Cubic LiTbPb from first principles

This crystal was modelled from MgTbPb (F-43m; itself made from TbAuPb by substitution) by replacing Mg by Li.

How was it computed?
The geometry is from PBEsol (VASP, 520 eV cutoff) under symmetry constraints. Single-point runs followed with r2SCAN (VASP). Values from the machine-learned potential MACE-MPA-0 follow a separate relaxation.

Computing times, on virtual CPUs of a shared server
Method | k-points | One run
PBEsol (VASP) | 9×9×9 | 2.3 min on 4 CPUs
r2SCAN (VASP) | 9×9×9 | 8.3 min on 1 CPU
MACE-MPA-0 | n/a | under 1 s on 1 CPU
One run is the wall time to compute the 3-atom cell from scratch, at fixed geometry with those k-points, plus any analysis of its bands, orbitals and charges, which differs between methods.

The density of states is a broadened average over interpolated bands, and can be 20% or more from the value at the Fermi level itself. PBEsol: Without U the 4f levels lie too near the Fermi level. r2SCAN: Without U the 4f levels lie too near the Fermi level. The Fermi velocity is from interpolated bands, which at times puts it 10 to 20% too low. The spins were started parallel, and another order may lie lower.

Where are the atoms?
The crystal is cubic (F-43m). Its primitive cell in JSON:
{"lattice_angstrom": [[0.0, 3.3099, 3.3099], [-3.3099, 3.3099, 0.0], [-3.3099, 0.0, 3.3099]], "species": ["Li", "Tb", "Pb"], "fractional": [[0.25, 0.25, 0.25], [0.5, 0.5, 0.5], [0.0, 0.0, 0.0]]}

What is known of its stability?
At 0 K, MACE-MPA-0 finds no imaginary vibration in a supercell of 24 atoms.

What does the calculation predict?
Property | PBEsol | MACE-MPA-0 | r2SCAN
Formation energy (eV/atom) | −0.297 | −0.319 | n/a
Spin moment per atom (μB) | 1.97 | n/a | 1.97
Volume per atom (Å³) | 24.17 | 24.62 | n/a
Bulk modulus (GPa) | n/a | 47 | n/a
Density of states at E_F (states/eV per atom) | 3.79 | n/a | 2.60
Mean Fermi velocity (10⁵ m/s) | 0.2 | n/a | 0.5

It has no band gap in PBEsol, and the states at the Fermi level are mainly Tb f.